Relaxed structures: Y2Ni2Ge

Films of Y2Ni2Ge with (100) faces were cut to different thicknesses. Each has the bulk's composition, and bare surfaces. Indices refer to the conventional cell of the ordered crystal (Immm). The in-plane lattice was held at the bulk's, and all atoms relaxed.

Y2Ni2Ge (Immm), relaxed in PBEsol:
{"group": "Immm", "cell": {"a": 4.078, "b": 5.215, "c": 8.315}, "sites": [["Ge", "2a", 0, 0, 0], ["Ni", "4h", 0, 0.2373, 0.5], ["Y", "4j", 0, 0.5, 0.1981]]}

The (100) surface of Y2Ni2Ge (Immm), 4.1 Å film, relaxed in r2SCAN:
10
Lattice="5.2498 0 0 0 8.3802 0 0 0 15.0403" pbc="T T F"
Ge 2.625 4.19 6.228
Y 0 2.28 6.37
Y 0 6.1 6.37
Ni 1.491 0 7.017
Ni 3.758 0 7.017
Ni 1.134 4.19 8.023
Ni 4.116 4.19 8.023
Y 2.625 1.91 8.671
Y 2.625 6.47 8.671
Ge 0 0 8.813

The (100) surface of Y2Ni2Ge (Immm), 4.1 Å film, relaxed in PBEsol:
10
Lattice="5.2148 0 0 0 8.3157 0 0 0 15.0403" pbc="T T F"
Ge 2.607 4.158 6.24
Y 0 2.291 6.399
Y 0 6.025 6.399
Ni 1.47 0 6.982
Ni 3.744 0 6.982
Ni 1.137 4.158 8.059
Ni 4.078 4.158 8.059
Y 2.607 1.867 8.641
Y 2.607 6.449 8.641
Ge 0 0 8.8

The (100) surface of Y2Ni2Ge (Immm), 6.1 Å film, relaxed in r2SCAN:
15
Lattice="5.2498 0 0 0 8.3802 0 0 0 17.0806" pbc="T T F"
Y 0 2.419 6.456
Ge 2.625 4.19 6.516
Y 0 5.962 6.456
Ni 1.467 0 6.672
Ni 3.783 0 6.672
Ge 0 0 8.54
Y 2.625 1.748 8.54
Ni 1.165 4.19 8.54
Ni 4.084 4.19 8.54
Y 2.625 6.633 8.54
Ni 1.467 0 10.409
Ni 3.783 0 10.409
Y 0 2.419 10.625
Ge 2.625 4.19 10.565
Y 0 5.962 10.625

The (100) surface of Y2Ni2Ge (Immm), 6.1 Å film, relaxed in PBEsol:
15
Lattice="5.2148 0 0 0 8.3157 0 0 0 17.0806" pbc="T T F"
Y 0 2.405 6.49
Ge 2.607 4.158 6.526
Y 0 5.911 6.49
Ni 1.451 0 6.672
Ni 3.764 0 6.672
Ge 0 0 8.54
Y 2.607 1.721 8.54
Ni 1.169 4.158 8.54
Ni 4.046 4.158 8.54
Y 2.607 6.595 8.54
Ni 1.451 0 10.408
Ni 3.764 0 10.408
Y 0 2.405 10.591
Ge 2.607 4.158 10.554
Y 0 5.911 10.591

The (100) surface of Y2Ni2Ge (Immm), 8.2 Å film, relaxed in r2SCAN:
20
Lattice="5.2498 0 0 0 8.3802 0 0 0 19.1209" pbc="T T F"
Ge 2.625 4.19 6.442
Y 0 2.406 6.478
Y 0 5.974 6.478
Ni 1.458 0 6.68
Ni 3.792 0 6.68
Ni 1.211 4.19 8.422
Ni 4.038 4.19 8.422
Ge 0 0 8.618
Y 2.625 1.687 8.57
Y 2.625 6.693 8.57
Ge 2.625 4.19 10.503
Y 0 2.503 10.551
Y 0 5.878 10.551
Ni 1.413 0 10.699
Ni 3.836 0 10.699
Ni 1.167 4.19 12.441
Ni 4.083 4.19 12.441
Y 2.625 1.784 12.643
Y 2.625 6.597 12.643
Ge 0 0 12.679

The (100) surface of Y2Ni2Ge (Immm), 8.2 Å film, relaxed in PBEsol:
20
Lattice="5.2148 0 0 0 8.3157 0 0 0 19.1209" pbc="T T F"
Y 0 2.394 6.52
Ge 2.607 4.158 6.452
Y 0 5.922 6.52
Ni 1.443 0 6.701
Ni 3.772 0 6.701
Ni 1.207 4.158 8.432
Ni 4.008 4.158 8.432
Ge 0 0 8.628
Y 2.607 1.676 8.575
Y 2.607 6.64 8.575
Y 0 2.482 10.545
Ge 2.607 4.158 10.492
Y 0 5.834 10.545
Ni 1.4 0 10.689
Ni 3.815 0 10.689
Ni 1.164 4.158 12.42
Ni 4.05 4.158 12.42
Y 2.607 1.764 12.601
Y 2.607 6.552 12.601
Ge 0 0 12.669
